Relaxed structures: AlNi

In AlNi, every Ni atom was replaced by Co, Ru or Ag. Each began in the structure of AlNi, and the atoms and the lattice relaxed within its symmetry.

AlAg (Pm-3m), unstable to distortion according to a learned potential, relaxed in AM05 (ABINIT):
{"group": "Pm-3m", "cell": {"a": 3.183}, "sites": [["Ag", "1b", 0.5, 0.5, 0.5], ["Al", "1a", 0, 0, 0]]}

AlRu (Pm-3m), held on the lattice of AlNi, relaxed in r2SCAN (VASP):
{"group": "Pm-3m", "cell": {"a": 2.862}, "sites": [["Al", "1a", 0, 0, 0], ["Ru", "1b", 0.5, 0.5, 0.5]]}

AlRu (Pm-3m), held on the lattice of AlNi, relaxed in PBEsol (VASP):
{"group": "Pm-3m", "cell": {"a": 2.863}, "sites": [["Al", "1a", 0, 0, 0], ["Ru", "1b", 0.5, 0.5, 0.5]]}

AlRu (Pm-3m), held on the lattice of AlNi, relaxed in SCAN (GPAW):
{"group": "Pm-3m", "cell": {"a": 2.852}, "sites": [["Al", "1a", 0, 0, 0], ["Ru", "1b", 0.5, 0.5, 0.5]]}
